Relaxed structures: InGa3N4

In InGa3N4, every In atom was replaced by Al, Sb or Bi. Each began in the structure of InGa3N4, and the atoms and the lattice relaxed within its symmetry.

BiGa3N4 (Pm), held on the lattice of InGa3N4, relaxed in PBE (VASP):
{"group": "Pm", "cell": {"a": 5.384, "b": 3.301, "c": 5.754, "beta": 90.09}, "sites": [["Bi", "1a", 0.0005, 0, 0.1569], ["Ga", "1a", 0.5083, 0, 0.8261], ["Ga", "1b", 0.0075, 0.5, 0.6709], ["Ga", "1b", 0.4988, 0.5, 0.349], ["N", "1a", 0.1552, 0, 0.7826], ["N", "1a", 0.5422, 0, 0.1701], ["N", "1b", 0.1446, 0.5, 0.3708], ["N", "1b", 0.6429, 0.5, 0.6736]]}
